Relaxed structures: Ga3Al2P2As3

In Ga3Al2P2As3, one P atom in 6 (site 1 of 2) was replaced by N, Si or Te. All runs used one cell of 30 atoms, in which the atoms and the lattice relaxed.

Ga3Al2P2As3 (Cm), relaxed in r2SCAN+SOC:
{"group": "Cm", "cell": {"a": 13.1, "b": 3.95, "c": 9.675, "beta": 119.5}, "sites": [["Al", "2a", 0.4001, 0, 0.5914], ["Al", "2a", 0.4961, 0.5, 0.9986], ["As", "2a", 0, 0, 0.7478], ["As", "2a", 0.1001, 0.5, 0.1506], ["As", "2a", 0.2004, 0, 0.5528], ["Ga", "2a", 0.0956, 0.5, 0.4008], ["Ga", "2a", 0.2051, 0, 0.8092], ["Ga", "2a", 0.3032, 0.5, 0.2001], ["P", "2a", 0.301, 0.5, 0.9535], ["P", "2a", 0.3984, 0, 0.3452]]}

Ga3Al2P2As3 (Cm), relaxed in HSE06:
{"group": "Cm", "cell": {"a": 13.123, "b": 3.956, "c": 9.692, "beta": 119.49}, "sites": [["Al", "2a", 0.4001, 0, 0.5914], ["Al", "2a", 0.4958, 0.5, 0.9982], ["As", "2a", 0, 0, 0.7477], ["As", "2a", 0.0998, 0.5, 0.1501], ["As", "2a", 0.2006, 0, 0.5529], ["Ga", "2a", 0.0956, 0.5, 0.4007], ["Ga", "2a", 0.2052, 0, 0.8094], ["Ga", "2a", 0.3032, 0.5, 0.2003], ["P", "2a", 0.3012, 0.5, 0.9537], ["P", "2a", 0.3984, 0, 0.3456]]}

N substituting for P (site 1 of 2) in Ga3Al2P2As3 (Cm), 1 in 6, relaxed in r2SCAN:
30
Lattice="-6.4698 -5.8539 0.0008 -6.4698 5.8539 0.0008 4.7064 0 -8.305" pbc="T T T"
As -1.114 -3.923 -7.042
As -1.253 0 -6.996
As -1.114 3.923 -7.042
Ga 1.175 0 -6.616
Ga -5.184 -1.708 -6.494
Ga -5.184 1.708 -6.494
P -4.712 -3.841 -5.438
N -4.717 0 -5.403
P -4.712 3.841 -5.438
Ga -2.417 -3.904 -4.98
Ga -2.713 0 -4.998
Ga -2.417 3.904 -4.98
As -8.139 0 -3.764
As -1.843 -1.918 -3.716
Al -5.663 0 -3.715
As -1.843 1.918 -3.716
Al -5.871 -3.93 -3.403
Al -5.871 3.93 -3.403
As -5.302 -1.908 -2.188
As -5.302 1.908 -2.188
As -11.702 0 -2.086
Ga -9.293 0 -1.599
Ga -2.958 -1.99 -1.545
Ga -2.958 1.99 -1.545
P -2.395 0 -0.375
P -8.802 -1.916 -0.306
P -8.802 1.916 -0.306
Al -6.462 -1.941 -0.037
Al -0.055 0 -0.011
Al -6.462 1.941 -0.037

N substituting for P (site 1 of 2) in Ga3Al2P2As3 (Cm), 1 in 6, relaxed in PBEsol:
30
Lattice="-6.4598 -5.8436 0.0024 -6.4598 5.8436 0.0024 4.701 0 -8.2938" pbc="T T T"
As -1.106 -3.916 -7.027
As -1.25 0 -6.975
As -1.106 3.916 -7.027
Ga 1.176 0 -6.605
Ga -5.171 -1.7 -6.483
Ga -5.171 1.7 -6.483
P -4.703 -3.83 -5.438
N -4.705 0 -5.406
P -4.703 3.83 -5.438
Ga -2.415 -3.895 -4.97
Ga -2.715 0 -4.987
Ga -2.415 3.895 -4.97
As -8.123 0 -3.755
As -1.844 -1.911 -3.706
Al -5.65 0 -3.72
As -1.844 1.911 -3.706
Al -5.86 -3.928 -3.402
Al -5.86 3.928 -3.402
As -5.295 -1.902 -2.19
As -5.295 1.902 -2.19
As -11.673 0 -2.076
Ga -9.267 0 -1.589
Ga -2.957 -1.99 -1.536
Ga -2.957 1.99 -1.536
P -2.4 0 -0.376
P -8.79 -1.914 -0.298
P -8.79 1.914 -0.298
Al -6.451 -1.938 -0.036
Al -0.062 0 -0.012
Al -6.451 1.938 -0.036

N substituting for P (site 1 of 2) in Ga3Al2P2As3 (Cm), 1 in 6, relaxed in HSE06:
30
Lattice="-6.4786 -5.8608 -0.0002 -6.4786 5.8608 -0.0002 4.7115 0 -8.3169" pbc="T T T"
As -1.116 -3.928 -7.057
As -1.116 3.928 -7.057
As -1.258 0 -7.009
Ga 1.174 0 -6.623
Ga -5.193 -1.706 -6.5
Ga -5.193 1.706 -6.5
P -4.722 -3.843 -5.445
N -4.724 0 -5.414
P -4.722 3.843 -5.445
Ga -2.421 -3.908 -4.989
Ga -2.722 0 -5.007
Ga -2.421 3.908 -4.989
As -8.146 0 -3.771
As -1.846 -1.918 -3.721
Al -5.669 0 -3.726
As -1.846 1.918 -3.721
Al -5.88 -3.936 -3.41
Al -5.88 3.936 -3.41
As -5.309 -1.91 -2.195
As -5.309 1.91 -2.195
As -11.717 0 -2.091
Ga -9.302 0 -1.602
Ga -2.961 -1.993 -1.545
Ga -2.961 1.993 -1.545
P -2.397 0 -0.374
P -8.813 -1.918 -0.304
P -8.813 1.918 -0.304
Al -6.473 -1.943 -0.042
Al -0.058 0 -0.013
Al -6.473 1.943 -0.042

Si substituting for P (site 1 of 2) in Ga3Al2P2As3 (Cm), 1 in 6, relaxed in r2SCAN:
30
Lattice="-6.5649 -5.9377 -0.0101 -6.5649 5.9377 -0.0101 4.7614 0 -8.4358" pbc="T T T"
As -1.213 -3.948 -7.179
As -1.188 0 -7.172
As -1.213 3.948 -7.179
Ga -5.341 -1.978 -6.758
Ga 1.239 0 -6.754
Ga -5.341 1.978 -6.758
P -4.782 -3.967 -5.548
Si -4.783 0 -5.545
P -4.782 3.967 -5.548
Ga -2.459 -3.955 -5.068
Ga -2.461 0 -5.058
Ga -2.459 3.955 -5.068
As -1.781 -1.983 -3.786
As -8.387 0 -3.782
As -1.781 1.983 -3.786
Al -5.916 -3.948 -3.46
Al -5.916 3.948 -3.46
Al -5.952 0 -3.415
As -5.356 -1.983 -2.112
As 1.189 0 -2.132
As -5.356 1.983 -2.112
Ga -2.951 -1.973 -1.629
Ga -9.549 0 -1.618
Ga -2.951 1.973 -1.629
P -8.968 -1.987 -0.427
P -2.383 0 -0.405
P -8.968 1.987 -0.427
Al -6.631 -1.975 -0.01
Al -0.042 0 -0.005
Al -6.631 1.975 -0.01

Si substituting for P (site 1 of 2) in Ga3Al2P2As3 (Cm), 1 in 6, relaxed in PBEsol:
30
Lattice="-6.5557 -5.9226 -0.0108 -6.5557 5.9226 -0.0108 4.7539 0 -8.4266" pbc="T T T"
As -1.209 -3.937 -7.165
As -1.182 0 -7.158
As -1.209 3.937 -7.165
Ga -5.332 -1.975 -6.754
Ga -5.332 1.975 -6.754
Ga 1.24 0 -6.749
P -4.774 -3.956 -5.55
Si -4.777 0 -5.543
P -4.774 3.956 -5.55
Ga -2.458 -3.946 -5.06
Ga -2.46 0 -5.056
Ga -2.458 3.946 -5.06
As -1.779 -1.977 -3.781
As -8.38 0 -3.772
As -1.779 1.977 -3.781
Al -5.905 -3.934 -3.463
Al -5.905 3.934 -3.463
Al -5.943 0 -3.42
As -5.346 -1.977 -2.107
As 1.187 0 -2.131
As -5.346 1.977 -2.107
Ga -2.944 -1.967 -1.626
Ga -9.538 0 -1.613
Ga -2.944 1.967 -1.626
P -8.961 -1.982 -0.426
P -2.381 0 -0.404
P -8.961 1.982 -0.426
Al -6.627 -1.969 -0.011
Al -0.044 0 -0.005
Al -6.627 1.969 -0.011

Te substituting for P (site 1 of 2) in Ga3Al2P2As3 (Cm), 1 in 6, relaxed in r2SCAN:
30
Lattice="-6.6131 -6.0129 0.0094 -6.6131 6.0129 0.0094 4.8216 0 -8.4377" pbc="T T T"
As -1.24 -4.002 -7.171
As -1.152 0 -7.206
As -1.24 4.002 -7.171
Ga -5.434 -2.25 -6.88
Ga -5.434 2.25 -6.88
Ga 1.284 0 -6.757
P -4.792 -4.05 -5.503
Te -4.793 0 -5.53
P -4.792 4.05 -5.503
Ga -2.461 -4.01 -5.04
Ga -2.162 0 -5
Ga -2.461 4.01 -5.04
As -1.772 -2.039 -3.751
As -1.772 2.039 -3.751
As -8.477 0 -3.737
Al -5.952 -3.997 -3.423
Al -5.952 3.997 -3.423
Al -6.098 0 -3.208
As -5.382 -2.026 -2.081
As 1.192 0 -2.142
As -5.382 2.026 -2.081
Ga -2.964 -1.978 -1.598
Ga -9.645 0 -1.571
Ga -2.964 1.978 -1.598
P -9.021 -2.02 -0.431
P -2.381 0 -0.394
P -9.021 2.02 -0.431
Al -6.688 -2.008 0.004
Al -0.042 0 -0.025
Al -6.688 2.008 0.004

Te substituting for P (site 1 of 2) in Ga3Al2P2As3 (Cm), 1 in 6, relaxed in PBEsol:
30
Lattice="-6.6025 -6.0034 0.0106 -6.6025 6.0034 0.0106 4.8155 0 -8.419" pbc="T T T"
As -1.146 0 -7.189
As -1.237 -3.997 -7.149
As -1.237 3.997 -7.149
Ga -5.423 -2.245 -6.863
Ga -5.423 2.245 -6.863
Ga 1.283 0 -6.742
P -4.782 -4.045 -5.496
Te -4.782 0 -5.521
P -4.782 4.045 -5.496
Ga -2.46 -4.004 -5.026
Ga -2.159 0 -4.985
Ga -2.46 4.004 -5.026
As -1.773 -2.04 -3.738
As -8.469 0 -3.725
As -1.773 2.04 -3.738
Al -5.942 -3.989 -3.422
Al -5.942 3.989 -3.422
Al -6.088 0 -3.199
As -5.365 -2.027 -2.074
As 1.19 0 -2.142
As -5.365 2.027 -2.074
Ga -2.956 -1.975 -1.587
Ga -9.631 0 -1.563
Ga -2.956 1.975 -1.587
P -9.009 -2.014 -0.43
P -2.379 0 -0.39
P -9.009 2.014 -0.43
Al -6.679 -2.005 0.005
Al -0.042 0 -0.026
Al -6.679 2.005 0.005

Te substituting for P (site 1 of 2) in Ga3Al2P2As3 (Cm), 1 in 6, relaxed in r2SCAN+SOC:
30
Lattice="-6.6122 -6.013 0.0079 -6.6122 6.013 0.0079 4.8191 0 -8.4377" pbc="T T T"
As -1.242 -4.002 -7.173
As -1.154 0 -7.208
As -1.242 4.002 -7.173
Ga -5.435 -2.25 -6.882
Ga -5.435 2.25 -6.882
Ga 1.282 0 -6.757
P -4.793 -4.05 -5.506
Te -4.794 0 -5.532
P -4.793 4.05 -5.506
Ga -2.462 -4.01 -5.041
Ga -2.163 0 -5.001
Ga -2.462 4.01 -5.041
As -1.773 -2.039 -3.752
As -1.773 2.039 -3.752
As -8.477 0 -3.739
Al -5.952 -3.997 -3.425
Al -5.952 3.997 -3.425
Al -6.098 0 -3.209
As -5.382 -2.026 -2.082
As 1.191 0 -2.142
As -5.382 2.026 -2.082
Ga -2.964 -1.978 -1.599
Ga -9.644 0 -1.574
Ga -2.964 1.978 -1.599
P -9.02 -2.02 -0.433
P -2.381 0 -0.394
P -9.02 2.02 -0.433
Al -6.687 -2.008 0.003
Al -0.042 0 -0.025
Al -6.687 2.008 0.003

Te substituting for P (site 1 of 2) in Ga3Al2P2As3 (Cm), 1 in 6, relaxed in HSE06:
30
Lattice="-6.6213 -5.9888 -0.0002 -6.6213 5.9888 -0.0002 4.8153 0 -8.474" pbc="T T T"
As -1.255 -3.988 -7.211
As -1.163 0 -7.244
As -1.255 3.988 -7.211
Ga -5.452 -2.233 -6.924
Ga -5.452 2.233 -6.924
Ga 1.275 0 -6.788
P -4.809 -4.029 -5.532
Te -4.812 0 -5.549
P -4.809 4.029 -5.532
Ga -2.473 -3.993 -5.075
Ga -2.473 3.993 -5.075
Ga -2.175 0 -5.034
As -1.776 -2.033 -3.772
As -8.487 0 -3.773
As -1.776 2.033 -3.772
Al -5.965 -3.98 -3.452
Al -5.965 3.98 -3.452
Al -6.113 0 -3.228
As -5.392 -2.021 -2.094
As 1.187 0 -2.149
As -5.392 2.021 -2.094
Ga -2.968 -1.972 -1.617
Ga -9.659 0 -1.606
Ga -2.968 1.972 -1.617
P -9.028 -2.008 -0.442
P -2.382 0 -0.394
P -9.028 2.008 -0.442
Al -6.697 -1.999 -0.008
Al -0.046 0 -0.03
Al -6.697 1.999 -0.008
